Relaxed structures: FePd3

One point defect at a time was put into FePd3: Fe-on-Pd antisite; B interstitial. The perfect cell has 24 atoms. Its lattice was held, and the atoms relaxed.

A neutral Fe-on-Pd antisite in FePd3 (P63/mmc), 24-atom cell, spin-polarized, relaxed in r2SCAN:
24
Lattice="5.4928 0 4.4051 -2.7464 4.7569 4.4051 -2.7464 -4.7569 4.4051" pbc="T T T"
Pd -1.38 -0.825 3.349
Pd 1.368 -0.825 3.331
Pd -0.011 1.601 3.311
Pd -1.354 -3.907 5.523
Fe -2.73 -1.588 5.514
Fe 0 -1.621 5.506
Fe 2.73 -1.588 5.499
Pd -1.382 0.784 5.512
Pd 1.382 0.784 5.501
Pd 4.096 0.789 5.522
Pd -2.751 3.154 5.508
Fe 0 3.163 5.506
Pd 2.746 -3.155 7.709
Fe 0.004 -3.145 7.679
Pd -4.093 -0.786 7.727
Pd -1.368 -0.825 7.681
Pd 1.38 -0.825 7.664
Fe -2.751 1.612 7.739
Pd 0.011 1.601 7.702
Fe 2.746 1.594 7.709
Pd 1.347 3.971 7.69
Pd 0.005 -1.603 9.91
Pd -1.393 0.85 9.895
Pd 1.396 0.789 9.896

A neutral Fe-on-Pd antisite in FePd3 (P63/mmc), 24-atom cell, spin-polarized, relaxed in PBEsol:
24
Lattice="5.4338 0 4.3808 -2.7169 4.7058 4.3808 -2.7169 -4.7058 4.3808" pbc="T T T"
Pd -1.362 -0.818 3.327
Pd 1.35 -0.818 3.314
Pd -0.012 1.584 3.294
Pd -1.331 -3.864 5.493
Fe -2.694 -1.57 5.48
Fe 0 -1.585 5.476
Fe 2.694 -1.57 5.472
Pd -1.369 0.773 5.482
Pd 1.369 0.773 5.47
Pd 4.055 0.784 5.49
Pd -2.714 3.124 5.476
Fe 0 3.14 5.476
Fe 0.004 -3.122 7.645
Pd -1.35 -0.818 7.638
Pd 1.362 -0.818 7.625
Pd 2.717 -3.123 7.666
Pd -4.052 -0.781 7.678
Fe -2.721 1.584 7.688
Pd 0.012 1.584 7.658
Fe 2.717 1.57 7.666
Pd 1.335 3.925 7.655
Pd -1.386 0.842 9.839
Pd 1.379 0.784 9.843
Pd -0.003 -1.582 9.857

A neutral B interstitial in FePd3 (P63/mmc), 24-atom cell, spin-polarized, relaxed in r2SCAN:
{"group": "R-3", "cell": {"a": 9.514, "c": 13.215}, "sites": [["B", "3a", 0, 0, 0], ["Fe", "18f", 0.0032, 0.6743, 0.4146], ["Pd", "18f", 0.0058, 0.8346, 0.5827], ["Pd", "18f", 0.0092, 0.8374, 0.2509], ["Pd", "18f", 0.0108, 0.8288, 0.914]]}

A neutral B interstitial in FePd3 (P63/mmc), 24-atom cell, spin-polarized, relaxed in PBEsol:
{"group": "R-3", "cell": {"a": 9.412, "c": 13.142}, "sites": [["B", "3a", 0, 0, 0], ["Fe", "18f", 0.0018, 0.6717, 0.4146], ["Pd", "18f", 0.0012, 0.8327, 0.5828], ["Pd", "18f", 0.0044, 0.8349, 0.251], ["Pd", "18f", 0.0048, 0.8254, 0.9133]]}
